Orthorhombic Ru4Al3Sn from first principles

Ru4Al3Sn was derived from Ru4Al3Ge (Pmmm) by replacing Ge by Sn.

r2SCAN: meta-GGA DFT (our DFT code), gave the structure
HSE06: hybrid DFT (our DFT code), relaxed for itself
PBEsol: plane-wave DFT (our DFT code), relaxed for itself

Computing times, on virtual CPUs of a shared AMD EPYC server
Method | k-points | One run
r2SCAN (our DFT code) | 11×8×4 | 61 s on 1 CPU
PBEsol (our DFT code) | 11×8×4 | 45 s on 1 CPU
SCAN+rVV10 (VASP) | 11×8×4 | not given
LAK (VASP) | 11×8×4 | not given
HSE06 (our DFT code) | 9×7×3 | 57 s on 2 CPUs
HISS+SOC (our DFT code) | 9×7×3 | 2.3 min on 8 CPUs
One run is the wall time to compute the 8-atom cell from scratch, at fixed geometry with those k-points, plus any analysis of its bands, orbitals and charges, which differs between methods.

The resistivity is only the part that phonons cause in a perfect, ordered crystal, by the Boltzmann equation with harmonic phonons and no thermal expansion. In tests, half of 74 compounds measured 1.1 to 2 times r2SCAN's value, or 1.2 to 2.1 times PBEsol's, in part from their defects. A quarter measured more, carbides often several times as much, and a few about a third less than was computed. The mean over directions is the inverse of the mean conductivity, and is near a polycrystal's value. HSE06 tends to make a metal's bands too wide and its moments too large, so a GGA is often nearer to measurement. The density of states is a broadened average over interpolated bands, and can be 20% or more from the value at the Fermi level itself. A review of the runs doubts the density of states from HISS+SOC (our DFT code), as the k-mesh, or the interpolation on it, may be too coarse.

The crystal is orthorhombic (Pmmm). Its primitive cell in fractional coordinates:
a, b, c = 3.056, 4.298, 8.577 Å; α, β, γ = 90°, 90°, 90°
Al 0.5 0.5 0
Al 0.5 0 0.2411
Al 0.5 0 0.7589
Sn 0.5 0.5 0.5
Ru 0 0 0
Ru 0 0 0.5
Ru 0 0.5 0.242
Ru 0 0.5 0.758

At 0 K, r2SCAN finds no imaginary vibration in a supercell of 192 atoms.

Formation energy (eV/atom): r2SCAN gives −0.544, HSE06 gives −0.681, PBEsol gives −0.489
Volume per atom (Å³): r2SCAN gives 14.08, HSE06 gives 13.93, PBEsol gives 13.97
Resistivity from phonons at 300 K (mean over directions), in μΩ cm: r2SCAN gives 10.66, PBEsol gives 10.63
Bulk modulus (GPa): HSE06 gives 221, PBEsol gives 216
Density of states at E_F (states/eV per atom): r2SCAN gives 0.70, HSE06 gives 0.51, PBEsol gives 0.73

It has no band gap in r2SCAN, and the states at the Fermi level are mainly Ru d. It has none in HSE06 or HISS+SOC either.